Ti2AlAs (Imm2)

The starting structure is that of TiSi (Pmm2), with Si replaced by equal parts of Al and As in one ordered arrangement.

Structure relaxed by PBE in the program GPAW. Relaxed separately: the machine-learned potential MACE-MPA-0.

Computing times, on virtual CPUs of a shared server
Method | k-points | One run
PBE (GPAW) | 12×12×12 | 3.3 min on 8 CPUs
MACE-MPA-0 | n/a | under 1 s on 1 CPU
One run is the wall time to compute the 4-atom cell from scratch, at fixed geometry with those k-points, plus any analysis of its bands, orbitals and charges, which differs between methods.

The density of states is a broadened average over interpolated bands, and can be 20% or more from the value at the Fermi level itself. The Fermi velocity is from interpolated bands, which at times puts it 10 to 20% too low.

Property | Method and value
Formation energy (eV/atom) | PBE gives −0.498, MACE-MPA-0 gives −0.502
Volume per atom (Å³) | PBE gives 16.76, MACE-MPA-0 gives 16.46
Bulk modulus (GPa) | MACE-MPA-0 gives 137
Density of states at E_F (states/eV per atom) | PBE gives 0.89
Mean Fermi velocity (10⁵ m/s) | PBE gives 2.4

It has no band gap in PBE, and the states at the Fermi level are mainly Ti d.

At 0 K, MACE-MPA-0 finds no imaginary vibration in a supercell of 32 atoms.

data_Ti2AlAs
_symmetry_space_group_name_H-M 'Imm2'
_symmetry_Int_Tables_number 44
_cell_length_a 3.432
_cell_length_b 7.949
_cell_length_c 4.916
_cell_angle_alpha 90
_cell_angle_beta 90
_cell_angle_gamma 90
loop_
_atom_site_label
_atom_site_fract_x
_atom_site_fract_y
_atom_site_fract_z
Al1 0.5 0 0.0618
Ti1 0 0.276 0.9928
As1 0 0 0.6556